Crystal record: ZrGeS3Se (Cmc21)

The starting structure is a calculated one from the Open Quantum Materials Database.

Our DFT code relaxed the cell in r2SCAN+D3(BJ), with our DFT code's soft PAW datasets, plane waves to 500 eV, Gaussian smearing of 0.02 eV. A copy was also relaxed with the hybrid HSE06+D3(BJ) (our DFT code) and rVV10 (our DFT code).

Computing times, on virtual CPUs of a shared AMD EPYC server
Method | k-points | One run
r2SCAN+D3(BJ) (our DFT code) | 6×6×2 | 69 s on 1 CPU
rVV10 (our DFT code) | 6×6×2 | 49 s on 1 CPU
r2SCAN+rVV10 (our DFT code) | 6×6×2 | 49 s on 1 CPU
DD-RSH-CAM (VASP) | 4×4×1 | not given
HSE06+D3(BJ) (our DFT code) | 5×5×2 | 87 s on 2 CPUs
One run is the wall time to compute the 12-atom cell from scratch, at fixed geometry with those k-points, plus any analysis of its bands, orbitals and charges, which differs between methods. One run of DD-RSH-CAM (VASP) leaves out the run for its permittivity. Semilocal runs correct the energies, forces and stresses of HSE06+D3(BJ) (our DFT code) for a coarse k-mesh, and a single run's time leaves them out.

The formation energy's elemental references include the S8 molecule. HSE06+D3(BJ) (our DFT code): In tests on layered crystals, this functional made a layer's own lattice about 1% too small, and put the layers about 3% too close. The HSE06+D3(BJ) k-mesh is coarse, which can put its gap about 0.05 eV off.

The crystal is orthorhombic (Cmc21). Its primitive cell in extended XYZ format, in Å:
12
Lattice="-3.6236 0 0 -1.8118 7.1448 0 0 0 -10.3615" pbc="T T T"
S -3.624 1.687 -2.668
S -1.812 5.458 -7.848
S -3.624 5.843 -3.506
S -1.812 1.302 -8.687
S -3.624 6.853 -5.321
S -1.812 0.292 -0.14
Ge -3.624 4.003 -8.2
Ge -1.812 3.142 -3.019
Se -3.624 3.083 -5.934
Se -1.812 4.062 -0.753
Zr -3.624 2.159 -10.357
Zr -1.812 4.986 -5.176

At 0 K, r2SCAN+D3(BJ) finds no imaginary vibration at the zone centre.

Property | Method and value
Band gap (eV) | r2SCAN+D3(BJ) gives 0.85, HSE06+D3(BJ) gives 1.14, rVV10 gives 0.62
Formation energy (eV/atom) | r2SCAN+D3(BJ) gives −1.059, HSE06+D3(BJ) gives −1.085, rVV10 gives −0.950
Volume per atom (Å³) | r2SCAN+D3(BJ) gives 22.36, HSE06+D3(BJ) gives 21.07, rVV10 gives 23.13
Bulk modulus (GPa) | rVV10 gives 32

In r2SCAN+D3(BJ) the gap is indirect; the conduction edge is mainly Zr d. The hybrid DD-RSH-CAM in the program VASP disagrees on the band gap, giving 1.55 eV.